Relaxed structures: MnPd2O6

One point defect at a time was put into MnPd2O6: O vacancy; Pd vacancy. The perfect cell has 27 atoms. Its lattice was held, and the atoms relaxed.

MnPd2O6 (P-31m), spin-polarized, relaxed in rVV10:
{"group": "P-31m", "cell": {"a": 5.271, "c": 4.254}, "sites": [["Mn", "1a", 0, 0, 0], ["O", "6k", 0, 0.3191, 0.2287], ["Pd", "2c", "1/3", "2/3", 0]]}

A neutral O vacancy in MnPd2O6 (P-31m), 27-atom cell, spin-polarized, relaxed in r2SCAN+rVV10:
26
Lattice="5.163 0 4.2691 -2.5815 4.4713 4.2691 -2.5815 -4.4713 4.2691" pbc="T T T"
O -1.75 -3.094 3.335
O 0.821 -1.376 3.312
O -1.639 0 3.329
O 3.465 0 3.273
O 0.821 1.376 3.312
O -1.75 3.094 3.335
Pd -2.565 -1.507 4.27
Pd 2.559 -1.496 4.273
Mn -0.011 0 4.316
Pd -2.565 1.507 4.27
Pd 2.559 1.496 4.273
O -0.831 -1.485 5.246
O -0.831 1.485 5.246
O 1.659 0 5.259
O -1.628 0 7.546
O 0.833 -1.443 7.568
O 0.833 1.443 7.568
Pd -2.57 -1.395 8.539
Mn 0.035 0 8.52
Pd -2.57 1.395 8.539
O 1.75 -3.046 9.494
O -0.81 -1.415 9.495
O 1.684 0 9.488
O -0.81 1.415 9.495
O 1.75 3.046 9.494
Mn -0.086 0 12.728

A neutral O vacancy in MnPd2O6 (P-31m), 27-atom cell, spin-polarized, relaxed in rVV10:
26
Lattice="5.2708 0 4.2544 -2.6354 4.5647 4.2544 -2.6354 -4.5647 4.2544" pbc="T T T"
O 3.546 0 3.241
O -1.79 -3.176 3.325
O 0.835 -1.39 3.278
O -1.667 0 3.305
O 0.835 1.39 3.278
O -1.79 3.176 3.325
Pd -2.618 -1.539 4.259
Pd 2.61 -1.527 4.254
Mn -0.01 0 4.292
Pd -2.618 1.539 4.259
Pd 2.61 1.527 4.254
O -0.839 -1.507 5.239
O -0.839 1.507 5.239
O 1.683 0 5.251
O 0.847 -1.464 7.53
O -1.656 0 7.517
O 0.847 1.464 7.53
Pd -2.621 -1.424 8.517
Mn 0.037 0 8.491
Pd -2.621 1.424 8.517
O 1.786 -3.119 9.474
O -0.822 -1.442 9.476
O 1.711 0 9.47
O -0.822 1.442 9.476
O 1.786 3.119 9.474
Mn -0.105 0 12.672

A neutral Pd vacancy in MnPd2O6 (P-31m), 27-atom cell, spin-polarized, relaxed in r2SCAN+rVV10:
{"group": "R32", "cell": {"a": 8.943, "c": 12.807}, "sites": [["Mn", "9e", 0, 0.6761, 0.5], ["O", "18f", 0.0839, 0.5561, 0.088], ["O", "18f", 0.1032, 0.5582, 0.7552], ["O", "18f", 0.1095, 0.5566, 0.4288], ["Pd", "6c", 0, 0, 0.1622], ["Pd", "9e", 0, 0.3282, 0.5]]}

A neutral Pd vacancy in MnPd2O6 (P-31m), 27-atom cell, spin-polarized, relaxed in rVV10:
{"group": "R32", "cell": {"a": 9.129, "c": 12.763}, "sites": [["Mn", "9e", 0, 0.685, 0.5], ["O", "18f", 0.0804, 0.5578, 0.0871], ["O", "18f", 0.1028, 0.558, 0.7544], ["O", "18f", 0.1088, 0.8846, 0.7608], ["Pd", "6c", 0, 0, 0.1628], ["Pd", "9e", 0, 0.3312, 0.5]]}
